Relaxed structures: SnGe2

One point defect at a time was put into SnGe2: Ge vacancy (next to 4 Ge); Sn vacancy (site 2 of 2); Ge-on-Sn antisite (site 2 of 2). The perfect cell has 24 atoms. Its lattice was held, and the atoms relaxed.

SnGe2 (P3m1), relaxed in PBE (GPAW):
{"group": "P3m1", "cell": {"a": 4.289, "c": 10.522}, "sites": [["Ge", "1a", 0, 0, 0.9886], ["Ge", "1b", "1/3", "2/3", 0.3342], ["Ge", "1c", "2/3", "1/3", 0.6782], ["Ge", "1c", "2/3", "1/3", 0.9158], ["Sn", "1a", 0, 0, 0.2444], ["Sn", "1b", "1/3", "2/3", 0.5888]]}

SnGe2 (P3m1), relaxed in LDA (VASP):
{"group": "P3m1", "cell": {"a": 4.205, "c": 10.321}, "sites": [["Ge", "1a", 0, 0, 0.9882], ["Ge", "1b", "1/3", "2/3", 0.3343], ["Ge", "1c", "2/3", "1/3", 0.6786], ["Ge", "1c", "2/3", "1/3", 0.9161], ["Sn", "1a", 0, 0, 0.244], ["Sn", "1b", "1/3", "2/3", 0.5887]]}

A neutral Ge vacancy (next to 4 Ge) in SnGe2 (P3m1), 24-atom cell, relaxed in PBE (GPAW):
{"group": "P3m1", "cell": {"a": 8.577, "c": 10.522}, "sites": [["Ge", "1a", 0, 0, 0.1218], ["Ge", "1b", "1/3", "2/3", 0.6819], ["Ge", "1c", "2/3", "1/3", 0.0185], ["Ge", "3d", 0.0016, 0.5008, 0.0941], ["Ge", "3d", 0.1639, 0.3279, 0.0281], ["Ge", "3d", 0.3298, 0.1649, 0.6693], ["Ge", "3d", 0.5009, 0.0019, 0.3328], ["Sn", "1b", "1/3", "2/3", 0.4225], ["Sn", "1c", "2/3", "1/3", 0.7586], ["Sn", "3d", 0.1644, 0.3288, 0.7686], ["Sn", "3d", 0.3056, 0.1528, 0.4111]]}

A neutral Ge vacancy (next to 4 Ge) in SnGe2 (P3m1), 24-atom cell, relaxed in LDA (VASP):
{"group": "P3m1", "cell": {"a": 8.409, "c": 10.321}, "sites": [["Ge", "1a", 0, 0, 0.1275], ["Ge", "1b", "1/3", "2/3", 0.6818], ["Ge", "1c", "2/3", "1/3", 0.0176], ["Ge", "3d", 0.0012, 0.5006, 0.0956], ["Ge", "3d", 0.1636, 0.3272, 0.0302], ["Ge", "3d", 0.3286, 0.1643, 0.6661], ["Ge", "3d", 0.5029, 0.0059, 0.3351], ["Sn", "1b", "1/3", "2/3", 0.4212], ["Sn", "1c", "2/3", "1/3", 0.7561], ["Sn", "3d", 0.1639, 0.3277, 0.7701], ["Sn", "3d", 0.2907, 0.1453, 0.4067]]}

A neutral Sn vacancy (site 2 of 2) in SnGe2 (P3m1), 24-atom cell, relaxed in PBE (GPAW):
{"group": "P3m1", "cell": {"a": 8.577, "c": 10.522}, "sites": [["Ge", "1a", 0, 0, 0.0287], ["Ge", "1b", "1/3", "2/3", 0.088], ["Ge", "1b", "1/3", "2/3", 0.3285], ["Ge", "1c", "2/3", "1/3", 0.6677], ["Ge", "3d", 0.0044, 0.5022, 0.0011], ["Ge", "3d", 0.1359, 0.2718, 0.6793], ["Ge", "3d", 0.3272, 0.1636, 0.3184], ["Ge", "3d", 0.3401, 0.1701, 0.0779], ["Sn", "1c", "2/3", "1/3", 0.4088], ["Sn", "3d", 0.0135, 0.5067, 0.7412], ["Sn", "3d", 0.1653, 0.3306, 0.4229]]}

A neutral Sn vacancy (site 2 of 2) in SnGe2 (P3m1), 24-atom cell, relaxed in LDA (VASP):
{"group": "P3m1", "cell": {"a": 8.409, "c": 10.321}, "sites": [["Ge", "1a", 0, 0, 0.0103], ["Ge", "1b", "1/3", "2/3", 0.0897], ["Ge", "1b", "1/3", "2/3", 0.3318], ["Ge", "1c", "2/3", "1/3", 0.6669], ["Ge", "3d", 0.0039, 0.5019, 0.0017], ["Ge", "3d", 0.1302, 0.2604, 0.6845], ["Ge", "3d", 0.3257, 0.1628, 0.3166], ["Ge", "3d", 0.3374, 0.1687, 0.0755], ["Sn", "1c", "2/3", "1/3", 0.4073], ["Sn", "3d", 0.0163, 0.5081, 0.741], ["Sn", "3d", 0.1645, 0.329, 0.4268]]}

A neutral Ge-on-Sn antisite (site 2 of 2) in SnGe2 (P3m1), 24-atom cell, relaxed in PBE (GPAW):
{"group": "P3m1", "cell": {"a": 8.577, "c": 10.522}, "sites": [["Ge", "1a", 0, 0, 0.7558], ["Ge", "1a", 0, 0, 0.9995], ["Ge", "1b", "1/3", "2/3", 0.0876], ["Ge", "1b", "1/3", "2/3", 0.3277], ["Ge", "1c", "2/3", "1/3", 0.6638], ["Ge", "3d", 0.0001, 0.5, 0.0115], ["Ge", "3d", 0.1599, 0.3198, 0.6709], ["Ge", "3d", 0.3311, 0.1656, 0.3194], ["Ge", "3d", 0.3315, 0.1658, 0.081], ["Sn", "1c", "2/3", "1/3", 0.4075], ["Sn", "3d", 0.1651, 0.3303, 0.4145], ["Sn", "3d", 0.5001, 0.0002, 0.7554]]}

A neutral Ge-on-Sn antisite (site 2 of 2) in SnGe2 (P3m1), 24-atom cell, relaxed in LDA (VASP):
{"group": "P3m1", "cell": {"a": 8.409, "c": 10.321}, "sites": [["Ge", "1a", 0, 0, 0.7563], ["Ge", "1a", 0, 0, 0.9994], ["Ge", "1b", "1/3", "2/3", 0.0877], ["Ge", "1b", "1/3", "2/3", 0.3278], ["Ge", "1c", "2/3", "1/3", 0.6635], ["Ge", "3d", 0.0002, 0.5001, 0.0119], ["Ge", "3d", 0.1597, 0.3193, 0.671], ["Ge", "3d", 0.331, 0.1655, 0.3189], ["Ge", "3d", 0.3313, 0.1656, 0.0805], ["Sn", "1c", "2/3", "1/3", 0.4072], ["Sn", "3d", 0.165, 0.3301, 0.4148], ["Sn", "3d", 0.5, 0.0001, 0.7557]]}
